Relaxed structures: WO3

In WO3, every O atom was replaced by S or Se. Each began in the structure of WO3, and the atoms and the lattice relaxed within its symmetry.

WSe3 (Pm-3m), unstable to distortion according to a learned potential, relaxed in PBE (GPAW):
{"group": "Pm-3m", "cell": {"a": 4.942}, "sites": [["Se", "3d", 0, 0, 0.5], ["W", "1a", 0, 0, 0]]}
